Relaxed structures: Hf2Cu

Films of Hf2Cu with (001) faces were cut to different thicknesses. Each has the bulk's composition, and bare surfaces. The in-plane lattice was held at the bulk's, and all atoms relaxed.

The (001) surface of Hf2Cu (I4/mmm), 5.6 Å film, relaxed in PBE (VASP):
3
Lattice="3.177 0 0 0 3.177 0 0 0 16.4947" pbc="T T F"
Hf 0 0 6.674
Cu 1.589 1.589 8.247
Hf 0 0 9.821

The (001) surface of Hf2Cu (I4/mmm), 11.2 Å film, relaxed in PBE (VASP):
6
Lattice="3.177 0 0 0 3.177 0 0 0 22.0782" pbc="T T F"
Hf 0 0 6.62
Cu 1.589 1.589 8.256
Hf 0 0 10.004
Hf 1.589 1.589 12.074
Cu 0 0 13.822
Hf 1.589 1.589 15.459

The (001) surface of Hf2Cu (I4/mmm), 16.8 Å film, relaxed in PBE (VASP):
9
Lattice="3.177 0 0 0 3.177 0 0 0 27.6617" pbc="T T F"
Hf 0 0 6.597
Cu 1.589 1.589 8.243
Hf 0 0 10.002
Hf 1.589 1.589 12.076
Cu 0 0 13.831
Hf 1.589 1.589 15.586
Hf 0 0 17.66
Cu 1.589 1.589 19.419
Hf 0 0 21.065

The (001) surface of Hf2Cu (I4/mmm), 22.3 Å film, relaxed in PBE (VASP):
12
Lattice="3.177 0 0 0 3.177 0 0 0 33.2452" pbc="T T F"
Hf 0 0 6.601
Cu 1.589 1.589 8.243
Hf 0 0 10.001
Hf 1.589 1.589 12.075
Cu 0 0 13.823
Hf 1.589 1.589 15.58
Hf 0 0 17.665
Cu 1.589 1.589 19.423
Hf 0 0 21.17
Hf 1.589 1.589 23.245
Cu 0 0 25.003
Hf 1.589 1.589 26.644
